Relaxed structures: Zr2TiS3H3Br3

In Zr2TiS3H3Br3, every Br atom was replaced by Cl or I. Each began in the structure of Zr2TiS3H3Br3, and the atoms and the lattice relaxed within its symmetry.

Zr2TiS3H3Br3 (Cm), relaxed in r2SCAN+D3(BJ) (our DFT code):
{"group": "Cm", "cell": {"a": 6.021, "b": 10.43, "c": 6.87, "beta": 106.95}, "sites": [["Br", "2a", 0.2693, 0.5, 0.2922], ["Br", "4b", 0.2615, 0.164, 0.2929], ["H", "2a", 0.3258, 0, 0.0165], ["H", "4b", 0.3453, 0.3398, 0.0166], ["S", "2a", 0.0996, 0.5, 0.764], ["S", "4b", 0.0825, 0.1611, 0.7641], ["Ti", "2a", 0.4992, 0.5, 0.9979], ["Zr", "4b", 0.0003, 0.3333, 0.001]]}

Zr2TiS3H3Br3 (Cm), relaxed in optPBE-vdW (VASP):
{"group": "Cm", "cell": {"a": 6.083, "b": 10.536, "c": 7.025, "beta": 106.75}, "sites": [["Br", "2a", 0.2679, 0.5, 0.2895], ["Br", "4b", 0.2609, 0.1643, 0.2901], ["H", "2a", 0.3258, 0, 0.0168], ["H", "4b", 0.3455, 0.3398, 0.0168], ["S", "2a", 0.0997, 0.5, 0.7667], ["S", "4b", 0.0837, 0.1614, 0.7669], ["Ti", "2a", 0.4993, 0.5, 0.9983], ["Zr", "4b", 0.0002, 0.3333, 0.0005]]}

Zr2TiS3H3Br3 (Cm), relaxed in r2SCAN+D3(BJ)-ATM (our DFT code):
{"group": "Cm", "cell": {"a": 6.029, "b": 10.443, "c": 6.92, "beta": 106.85}, "sites": [["Br", "2a", 0.2687, 0.5, 0.2903], ["Br", "4b", 0.2608, 0.164, 0.2909], ["H", "2a", 0.3259, 0, 0.0165], ["H", "4b", 0.3453, 0.3398, 0.0166], ["S", "2a", 0.1002, 0.5, 0.766], ["S", "4b", 0.0832, 0.1611, 0.7661], ["Ti", "2a", 0.4992, 0.5, 0.9979], ["Zr", "4b", 0.0003, 0.3333, 0.001]]}

Zr2TiS3H3Br3 (Cm), relaxed in HSE06+D3(BJ) (our DFT code):
{"group": "Cm", "cell": {"a": 5.943, "b": 10.294, "c": 6.663, "beta": 107.26}, "sites": [["Br", "2a", 0.2717, 0.5, 0.2977], ["Br", "4b", 0.2632, 0.1638, 0.2988], ["H", "2a", 0.3254, 0, 0.0168], ["H", "4b", 0.3457, 0.34, 0.017], ["S", "2a", 0.0986, 0.5, 0.7575], ["S", "4b", 0.0798, 0.1605, 0.7577], ["Ti", "2a", 0.4994, 0.5, 0.9985], ["Zr", "4b", 0.0004, 0.3333, 0.0012]]}

Zr2TiS3H3Br3 (Cm), relaxed in rev-vdW-DF2 (CP2K):
{"group": "Cm", "cell": {"a": 6.042, "b": 10.467, "c": 6.853, "beta": 107.07}, "sites": [["Br", "2a", 0.2703, 0.5, 0.295], ["Br", "4b", 0.2626, 0.164, 0.2959], ["H", "2a", 0.325, 0, 0.0167], ["H", "4b", 0.3458, 0.3402, 0.0169], ["S", "2a", 0.0982, 0.5, 0.7606], ["S", "4b", 0.0814, 0.1612, 0.7607], ["Ti", "2a", 0.4997, 0.5, 0.9991], ["Zr", "4b", 0.0002, 0.3333, 0.0008]]}

Zr2TiS3H3Cl3 (Cm), relaxed in rVV10 (our DFT code):
{"group": "Cm", "cell": {"a": 5.997, "b": 10.388, "c": 6.69, "beta": 107.35}, "sites": [["Cl", "2a", 0.2312, 0, 0.7121], ["Cl", "4b", 0.2404, 0.3364, 0.7114], ["H", "2a", 0.1735, 0.5, 0.9803], ["H", "4b", 0.1534, 0.1601, 0.9802], ["S", "2a", 0.4039, 0, 0.2429], ["S", "4b", 0.4192, 0.3383, 0.2428], ["Ti", "2a", 0.4988, 0.5, 0.9961], ["Zr", "4b", 0.4967, "1/6", 0.99]]}

Zr2TiS3H3Cl3 (Cm), relaxed in LDA (GPAW):
{"group": "Cm", "cell": {"a": 5.827, "b": 10.093, "c": 6.456, "beta": 107.45}, "sites": [["Cl", "2a", 0.2289, 0, 0.7104], ["Cl", "4b", 0.241, 0.3374, 0.7098], ["H", "2a", 0.1754, 0.5, 0.9838], ["H", "4b", 0.1542, 0.1597, 0.9836], ["S", "2a", 0.4037, 0, 0.245], ["S", "4b", 0.4201, 0.3386, 0.2449], ["Ti", "2a", 0.4966, 0.5, 0.9897], ["Zr", "4b", 0.4958, 0.1667, 0.9873]]}

Zr2TiS3H3Cl3 (Cm), relaxed in optPBE-vdW (VASP):
{"group": "Cm", "cell": {"a": 5.981, "b": 10.361, "c": 6.818, "beta": 106.98}, "sites": [["Cl", "2a", 0.2665, 0.5, 0.2819], ["Cl", "4b", 0.2578, 0.1637, 0.2825], ["H", "2a", 0.3269, 0, 0.0195], ["H", "4b", 0.3463, 0.3398, 0.0196], ["S", "2a", 0.0979, 0.5, 0.7631], ["S", "4b", 0.0828, 0.1617, 0.7632], ["Ti", "2a", 0.0013, 0, 0.0041], ["Zr", "4b", 0.0034, 0.3333, 0.0103]]}

Zr2TiS3H3Cl3 (Cm), relaxed in r2SCAN+D3(BJ)-ATM (our DFT code):
{"group": "Cm", "cell": {"a": 5.931, "b": 10.274, "c": 6.73, "beta": 107.05}, "sites": [["Cl", "2a", 0.2326, 0, 0.7176], ["Cl", "4b", 0.2424, 0.3366, 0.717], ["H", "2a", 0.1731, 0.5, 0.9807], ["H", "4b", 0.1538, 0.1603, 0.9807], ["S", "2a", 0.4016, 0, 0.2372], ["S", "4b", 0.4176, 0.3386, 0.2371], ["Ti", "2a", 0.4988, 0.5, 0.9963], ["Zr", "4b", 0.4965, 0.1667, 0.9894]]}

Zr2TiS3H3Cl3 (Cm), relaxed in HSE06+D3(BJ) (our DFT code):
{"group": "Cm", "cell": {"a": 5.856, "b": 10.144, "c": 6.493, "beta": 107.46}, "sites": [["Cl", "2a", 0.2705, 0.5, 0.2894], ["Cl", "4b", 0.2596, 0.163, 0.2904], ["H", "2a", 0.3264, 0, 0.0192], ["H", "4b", 0.3464, 0.3399, 0.0193], ["S", "2a", 0.0969, 0.5, 0.755], ["S", "4b", 0.0794, 0.161, 0.7552], ["Ti", "2a", 0.0013, 0, 0.0042], ["Zr", "4b", 0.0037, "1/3", 0.011]]}

Zr2TiS3H3Cl3 (Cm), relaxed in rev-vdW-DF2 (CP2K):
{"group": "Cm", "cell": {"a": 5.943, "b": 10.295, "c": 6.659, "beta": 107.28}, "sites": [["Cl", "2a", 0.2693, 0.5, 0.287], ["Cl", "4b", 0.2591, 0.1632, 0.2878], ["H", "2a", 0.3262, 0, 0.0192], ["H", "4b", 0.3466, 0.3401, 0.0194], ["S", "2a", 0.0965, 0.5, 0.7573], ["S", "4b", 0.0806, 0.1615, 0.7575], ["Ti", "2a", 0.0017, 0, 0.0054], ["Zr", "4b", 0.0036, 0.3333, 0.0108]]}

Zr2TiS3H3I3 (Cm), relaxed in rVV10 (our DFT code):
{"group": "Cm", "cell": {"a": 6.278, "b": 10.874, "c": 7.145, "beta": 106.98}, "sites": [["H", "2a", 0.3247, 0, 0.0133], ["H", "4b", 0.3444, 0.3398, 0.0135], ["I", "2a", 0.2715, 0.5, 0.3042], ["I", "4b", 0.2663, 0.1649, 0.3051], ["S", "2a", 0.1003, 0.5, 0.7662], ["S", "4b", 0.0834, 0.1612, 0.7664], ["Ti", "2a", 0.4968, 0.5, 0.9909], ["Zr", "4b", 0.4959, 0.1667, 0.9876]]}

Zr2TiS3H3I3 (Cm), relaxed in LDA (GPAW):
{"group": "Cm", "cell": {"a": 6.099, "b": 10.563, "c": 6.877, "beta": 107.12}, "sites": [["H", "2a", 0.3237, 0, 0.0127], ["H", "4b", 0.3446, 0.3403, 0.013], ["I", "2a", 0.2725, 0.5, 0.3063], ["I", "4b", 0.2666, 0.1646, 0.3069], ["S", "2a", 0.1003, 0.5, 0.7624], ["S", "4b", 0.0817, 0.1607, 0.7627], ["Ti", "2a", 0.4982, 0.5, 0.9948], ["Zr", "4b", 0.4965, 0.1666, 0.9892]]}

Zr2TiS3H3I3 (Cm), relaxed in optPBE-vdW (VASP):
{"group": "Cm", "cell": {"a": 6.265, "b": 10.852, "c": 7.262, "beta": 106.67}, "sites": [["H", "2a", 0.3253, 0, 0.0136], ["H", "4b", 0.3442, 0.3395, 0.0137], ["I", "2a", 0.2695, 0.5, 0.298], ["I", "4b", 0.2643, 0.1649, 0.2987], ["S", "2a", 0.1018, 0.5, 0.7715], ["S", "4b", 0.0852, 0.1612, 0.7717], ["Ti", "2a", 0.4971, 0.5, 0.9916], ["Zr", "4b", 0.4962, 0.1667, 0.9886]]}

Zr2TiS3H3I3 (Cm), relaxed in r2SCAN+D3(BJ)-ATM (our DFT code):
{"group": "Cm", "cell": {"a": 6.211, "b": 10.758, "c": 7.159, "beta": 106.76}, "sites": [["H", "2a", 0.3253, 0, 0.0134], ["H", "4b", 0.3441, 0.3395, 0.0135], ["I", "2a", 0.27, 0.5, 0.2988], ["I", "4b", 0.2644, 0.1647, 0.2996], ["S", "2a", 0.1025, 0.5, 0.7708], ["S", "4b", 0.0845, 0.1608, 0.771], ["Ti", "2a", 0.497, 0.5, 0.9912], ["Zr", "4b", 0.4963, 0.1667, 0.9888]]}

Zr2TiS3H3I3 (Cm), relaxed in HSE06+D3(BJ) (our DFT code):
{"group": "Cm", "cell": {"a": 6.105, "b": 10.574, "c": 6.864, "beta": 107.2}, "sites": [["H", "2a", 0.175, 0.5, 0.9858], ["H", "4b", 0.1553, 0.1602, 0.9856], ["I", "2a", 0.2268, 0, 0.6931], ["I", "4b", 0.2329, 0.3355, 0.6918], ["S", "2a", 0.3992, 0, 0.239], ["S", "4b", 0.4195, 0.3399, 0.2387], ["Ti", "2a", 0.0028, 0, 0.008], ["Zr", "4b", 0.0037, 0.3333, 0.011]]}

Zr2TiS3H3I3 (Cm), relaxed in rev-vdW-DF2 (CP2K):
{"group": "Cm", "cell": {"a": 6.236, "b": 10.801, "c": 7.093, "beta": 106.99}, "sites": [["H", "2a", 0.3247, 0, 0.0126], ["H", "4b", 0.344, 0.3397, 0.0128], ["I", "2a", 0.2719, 0.5, 0.3043], ["I", "4b", 0.2663, 0.1647, 0.3053], ["S", "2a", 0.1007, 0.5, 0.7659], ["S", "4b", 0.083, 0.1609, 0.7661], ["Ti", "2a", 0.4971, 0.5, 0.9916], ["Zr", "4b", 0.4962, 0.1667, 0.9886]]}

Zr2TiS3H3I3 (Cm), held on the lattice of Zr2TiS3H3Br3, relaxed in r2SCAN+D3(BJ) (our DFT code):
{"group": "Cm", "cell": {"a": 6.021, "b": 10.43, "c": 6.869, "beta": 106.95}, "sites": [["H", "2a", 0.1754, 0.5, 0.9857], ["H", "4b", 0.1551, 0.16, 0.9854], ["I", "2a", 0.226, 0, 0.6897], ["I", "4b", 0.2315, 0.3353, 0.6881], ["S", "2a", 0.4016, 0, 0.243], ["S", "4b", 0.4203, 0.3393, 0.2427], ["Ti", "2a", 0.0028, 0, 0.008], ["Zr", "4b", 0.0036, 0.3333, 0.0107]]}

Zr2TiS3H3I3 (Cm), held on the lattice of Zr2TiS3H3Br3, relaxed in rVV10 (our DFT code):
{"group": "Cm", "cell": {"a": 6.095, "b": 10.558, "c": 6.891, "beta": 107.11}, "sites": [["H", "2a", 0.1757, 0.5, 0.9857], ["H", "4b", 0.1549, 0.1599, 0.9853], ["I", "2a", 0.2251, 0, 0.6863], ["I", "4b", 0.2302, 0.3352, 0.6845], ["S", "2a", 0.403, 0, 0.2457], ["S", "4b", 0.421, 0.3391, 0.2455], ["Ti", "2a", 0.0029, 0, 0.0082], ["Zr", "4b", 0.0039, 0.3333, 0.0117]]}

Zr2TiS3H3I3 (Cm), held on the lattice of Zr2TiS3H3Br3, relaxed in LDA (GPAW):
{"group": "Cm", "cell": {"a": 5.923, "b": 10.259, "c": 6.644, "beta": 107.22}, "sites": [["H", "2a", 0.1765, 0.5, 0.9868], ["H", "4b", 0.155, 0.1596, 0.9862], ["I", "2a", 0.2241, 0, 0.6838], ["I", "4b", 0.2297, 0.3353, 0.6822], ["S", "2a", 0.4031, 0, 0.2495], ["S", "4b", 0.4226, 0.3394, 0.2492], ["Ti", "2a", 0.0017, 0, 0.0048], ["Zr", "4b", 0.0033, 0.3333, 0.01]]}

Zr2TiS3H3I3 (Cm), held on the lattice of Zr2TiS3H3Br3, relaxed in optPBE-vdW (VASP):
{"group": "Cm", "cell": {"a": 6.083, "b": 10.537, "c": 7.021, "beta": 106.73}, "sites": [["H", "2a", 0.3247, 0, 0.0146], ["H", "4b", 0.3449, 0.34, 0.0148], ["I", "2a", 0.2728, 0.5, 0.3079], ["I", "4b", 0.2677, 0.1649, 0.3094], ["S", "2a", 0.0985, 0.5, 0.7596], ["S", "4b", 0.081, 0.161, 0.7598], ["Ti", "2a", 0.4972, 0.5, 0.992], ["Zr", "4b", 0.4963, 0.1667, 0.989]]}

Zr2TiS3H3I3 (Cm), held on the lattice of Zr2TiS3H3Br3, relaxed in r2SCAN+D3(BJ)-ATM (our DFT code):
{"group": "Cm", "cell": {"a": 6.029, "b": 10.443, "c": 6.92, "beta": 106.84}, "sites": [["H", "2a", 0.3246, 0, 0.0143], ["H", "4b", 0.3449, 0.34, 0.0146], ["I", "2a", 0.2734, 0.5, 0.3087], ["I", "4b", 0.268, 0.1647, 0.3102], ["S", "2a", 0.0989, 0.5, 0.7588], ["S", "4b", 0.0803, 0.1607, 0.759], ["Ti", "2a", 0.4972, 0.5, 0.9919], ["Zr", "4b", 0.4964, 0.1667, 0.9893]]}

Zr2TiS3H3I3 (Cm), held on the lattice of Zr2TiS3H3Br3, relaxed in HSE06+D3(BJ) (our DFT code):
{"group": "Cm", "cell": {"a": 5.943, "b": 10.294, "c": 6.663, "beta": 107.26}, "sites": [["H", "2a", 0.1757, 0.5, 0.9851], ["H", "4b", 0.1547, 0.1598, 0.9847], ["I", "2a", 0.2241, 0, 0.685], ["I", "4b", 0.2299, 0.3354, 0.683], ["S", "2a", 0.4023, 0, 0.2491], ["S", "4b", 0.423, 0.3399, 0.2488], ["Ti", "2a", 0.0024, 0, 0.0069], ["Zr", "4b", 0.0035, 0.3333, 0.0105]]}

Zr2TiS3H3I3 (Cm), held on the lattice of Zr2TiS3H3Br3, relaxed in rev-vdW-DF2 (CP2K):
{"group": "Cm", "cell": {"a": 6.043, "b": 10.467, "c": 6.854, "beta": 107.07}, "sites": [["H", "2a", 0.324, 0, 0.0134], ["H", "4b", 0.3448, 0.3401, 0.0138], ["I", "2a", 0.2752, 0.5, 0.3137], ["I", "4b", 0.2698, 0.1647, 0.3157], ["S", "2a", 0.0974, 0.5, 0.7541], ["S", "4b", 0.0786, 0.1607, 0.7544], ["Ti", "2a", 0.4975, 0.5, 0.9925], ["Zr", "4b", 0.4964, 0.1667, 0.9893]]}
